Computed properties of OsW2MoO12 (P4)

OsW2MoO12 was modelled from W3MoO12 (P4; itself made from WO3 by substitution) by replacing 33.3% of the W by Os in an ordered pattern.

We optimised the atoms and lattice with plane-wave PBE in VASP, keeping the symmetry. For comparison we relaxed it with the machine-learned potential SevenNet-l3i5.

Computing times, on virtual CPUs of a shared server
Method | k-points | One run
PBE (VASP) | 6×6×4 | 2.8 min on 6 CPUs
SevenNet-l3i5 | n/a | 1.4 s on 1 CPU
One run is the wall time to compute the 16-atom cell from scratch, at fixed geometry with those k-points, plus any analysis of its bands, orbitals and charges, which differs between methods.

The density of states is a broadened average over interpolated bands, and can be 20% or more from the value at the Fermi level itself.

data_OsW2MoO12
_symmetry_space_group_name_H-M 'P4'
_symmetry_Int_Tables_number 75
_cell_length_a 5.377
_cell_length_b 5.377
_cell_length_c 7.704
_cell_angle_alpha 90
_cell_angle_beta 90
_cell_angle_gamma 90
loop_
_atom_site_label
_atom_site_fract_x
_atom_site_fract_y
_atom_site_fract_z
O1 0.2494 0.2467 0.7497
O2 0.2607 0.2371 0.2497
O3 0 0 0.9937
O4 0.5 0.5 0.5047
O5 0 0 0.5018
O6 0.5 0.5 0.0035
Mo1 0 0 0.2299
Os1 0 0 0.7371
W1 0.5 0.5 0.2665
W2 0.5 0.5 0.7655

Method | Formation energy (eV/atom) | Volume per atom (Å³) | Density of states within 0.4 eV of E_F (states/eV per atom)
PBE | −1.785 | 13.92 | 0.25
SevenNet-l3i5 | n/a | 14.09 | n/a

It has no band gap in PBE, and the states at the Fermi level are mainly Os d and O p.

At 0 K, SevenNet-l3i5 finds it unstable, with imaginary vibration at the zone centre (down to 111i cm⁻¹). Its PBE energy of mixing from W3MoO12 and Os3MoO12 in the P4 structure is +26 meV/atom.